Trigonal BaLa2Co from first principles

The starting structure is a calculated one from the Alexandria database (agm005126122).

Method
We optimised the atoms and lattice with plane-wave r2SCAN in our DFT code, keeping the symmetry. For comparison we relaxed it with the hybrid HSE06 (our DFT code), PBEsol (our DFT code) and the machine-learned potential MACE-MPA-0.

Computing times, on virtual CPUs of a shared AMD EPYC server
Method | k-points | One run
r2SCAN (our DFT code) | 11×11×11 | 91 s on 2 CPUs
r2SCAN (VASP) | 11×11×11 | not given
PBEsol (our DFT code) | 11×11×11 | 46 s on 2 CPUs
r2SCAN+rVV10 (our DFT code) | 11×11×11 | 1.9 min on 1 CPU
HISS (our DFT code) | 10×10×10 | 62 s on 16 CPUs
HSE06 (our DFT code) | 10×10×10 | 64 s on 16 CPUs
MACE-MPA-0 | n/a | under 1 s on 1 CPU
PBEsol+DMFT (w2dynamics) | 10×10×10 | not given
One run is the wall time to compute the 4-atom cell from scratch, at fixed geometry with those k-points, plus any analysis of its bands, orbitals and charges, which differs between methods. DMFT's k-points and times are for primitive cells, which can have fewer atoms, and one run covers its bands and all the iterations of its loop.

The properties listed below are for a state with no moment on Co. HSE06 tends to make a metal's bands too wide and its moments too large, so a GGA is often nearer to measurement. The density of states is a broadened average over interpolated bands, and can be 20% or more from the value at the Fermi level itself.

Structure
The crystal is trigonal (R3m). Its primitive cell in POSCAR format:
BaLa2Co
1.0
-4.15 0 0
2.075 -3.594 0
2.075 1.198 10.0011
Co Ba La
1 1 2
Direct
0.328 0.164 0.492
0.0012 0.0006 0.0018
0.5679 0.784 0.3519
0.0902 0.5451 0.6353

Properties
Property | r2SCAN | HSE06 | PBEsol | MACE-MPA-0
Formation energy (eV/atom) | 0.046 | 0.115 | −0.031 | −0.062
Volume per atom (Å³) | 37.29 | 37.79 | 34.61 | 37.10
Density of states within 0.4 eV of E_F (states/eV per atom) | 1.00 | 0.84 | 1.04 | n/a

It has no band gap in r2SCAN. It has none in HISS or HSE06 either. Dynamical mean-field theory (PBEsol+DMFT in w2dynamics; U = 7.3 eV and J = 0.88 eV on Co d; no 4f states) describes the paramagnet at 600 K. Such results depend on U and J. The paramagnet is a Fermi liquid. It has a mass enhancement of 1.0 and no large unscreened d moment.

Stability
At 0 K, MACE-MPA-0 finds a vibration that is very soft or unstable. In r2SCAN it is unstable against its elements.